Relaxed structures: YIrGe

Films of YIrGe with (110) faces were cut to different thicknesses. Each has the bulk's composition, and bare surfaces. The in-plane lattice was held at the bulk's, and all atoms relaxed.

The (110) surface of YIrGe (Pnma), 3.6 Å film, relaxed in r2SCAN:
12
Lattice="8.0992 0 0 0 7.602 0 0 0 16.313" pbc="T T F"
Ge 1.436 3.056 6.507
Y 0.384 5.982 7.136
Ir 5.882 6.916 7.109
Y 4.787 2.345 7.248
Ge 3.308 6.733 7.781
Ir 7.69 3.313 8.118
Ir 2.688 4.289 8.195
Ge 7.07 0.869 8.532
Y 5.591 5.257 9.065
Ir 4.496 0.686 9.204
Y 1.894 1.62 9.177
Ge 0.842 4.546 9.806

The (110) surface of YIrGe (Pnma), 3.6 Å film, relaxed in PBEsol:
12
Lattice="8.0333 0 0 0 7.5479 0 0 0 16.313" pbc="T T F"
Ge 1.352 3.035 6.503
Y 4.772 2.386 7.202
Y 0.364 5.925 7.183
Ir 5.812 6.805 7.159
Ge 3.281 6.688 7.779
Ir 7.58 3.314 8.162
Ir 2.713 4.234 8.151
Ge 7.012 0.86 8.534
Y 1.895 1.622 9.13
Y 5.52 5.162 9.111
Ir 4.481 0.743 9.154
Ge 0.908 4.513 9.81

The (110) surface of YIrGe (Pnma), 5.4 Å film, relaxed in r2SCAN:
18
Lattice="8.0992 0 0 0 7.602 0 0 0 18.1192" pbc="T T F"
Ir 5.75 7.128 6.845
Ge 1.341 3.434 6.867
Y 0.485 6.223 7.154
Y 4.629 2.17 7.349
Ge 3.418 6.788 7.8
Ir 7.406 2.997 8.096
Ir 3.041 4.335 8.389
Ge 6.827 0.69 8.572
Y 5.748 5.254 8.852
Y 1.719 1.453 9.267
Ge 0.64 4.491 9.547
Ir 4.426 0.534 9.73
Ir 0.061 6.798 10.023
Ge 4.049 2.987 10.319
Y 2.838 5.971 10.77
Y 6.982 2.422 10.965
Ir 1.717 3.327 11.274
Ge 6.126 7.235 11.252

The (110) surface of YIrGe (Pnma), 5.4 Å film, relaxed in PBEsol:
18
Lattice="8.0333 0 0 0 7.5479 0 0 0 18.1192" pbc="T T F"
Ge 1.328 3.409 6.851
Ir 5.696 7.059 6.87
Y 0.447 6.182 7.16
Y 4.589 2.158 7.35
Ge 3.367 6.733 7.804
Ir 7.328 2.989 8.092
Ir 3.016 4.298 8.397
Ge 6.759 0.691 8.595
Y 5.702 5.222 8.886
Y 1.705 1.448 9.233
Ge 0.647 4.465 9.524
Ir 4.39 0.524 9.722
Ir 0.078 6.763 10.027
Ge 4.039 2.959 10.315
Y 2.817 5.932 10.769
Y 6.959 2.408 10.959
Ir 1.71 3.285 11.249
Ge 6.078 7.183 11.268

The (110) surface of YIrGe (Pnma), 7.2 Å film, relaxed in r2SCAN:
24
Lattice="8.0992 0 0 0 7.602 0 0 0 19.9254" pbc="T T F"
Ge 1.422 3.444 6.72
Ir 5.714 7.295 6.874
Y 4.715 2.294 7.284
Y 0.57 6.226 7.315
Ge 3.481 6.891 7.775
Ir 7.502 3.133 7.984
Ir 2.978 4.446 8.298
Ge 6.93 0.804 8.54
Y 5.798 5.326 8.852
Y 1.733 1.549 9.219
Ge 0.569 4.439 9.736
Ir 4.491 0.693 9.796
Ir 0.065 6.909 10.129
Ge 3.987 3.163 10.189
Y 2.823 6.053 10.707
Y 6.857 2.276 11.073
Ge 5.725 6.798 11.385
Ir 1.579 3.156 11.627
Ir 5.154 4.469 11.942
Ge 1.075 0.711 12.15
Y 3.986 1.376 12.611
Y 7.94 5.308 12.641
Ir 6.941 0.307 13.051
Ge 3.134 4.158 13.205

The (110) surface of YIrGe (Pnma), 7.2 Å film, relaxed in PBEsol:
24
Lattice="8.0333 0 0 0 7.5479 0 0 0 19.9254" pbc="T T F"
Ge 1.528 3.181 6.584
Ir 5.57 7.181 7.006
Y 4.729 2.293 7.249
Y 0.437 6.086 7.309
Ge 3.297 6.69 7.82
Ir 7.586 3.227 7.972
Ge 6.954 0.86 8.476
Ir 2.653 4.269 8.49
Y 5.643 5.255 8.936
Y 1.774 1.439 9.127
Ir 4.56 0.56 9.659
Ge 0.468 4.566 9.821
Ge 4.051 2.982 10.104
Ir 7.992 6.988 10.266
Y 2.746 6.109 10.799
Y 6.909 2.293 10.99
Ir 1.866 3.278 11.435
Ge 5.598 6.688 11.45
Ir 4.967 4.321 11.954
Ge 1.222 0.858 12.105
Y 4.083 1.462 12.616
Y 7.823 5.255 12.676
Ir 6.983 0.367 12.919
Ge 2.992 4.367 13.342
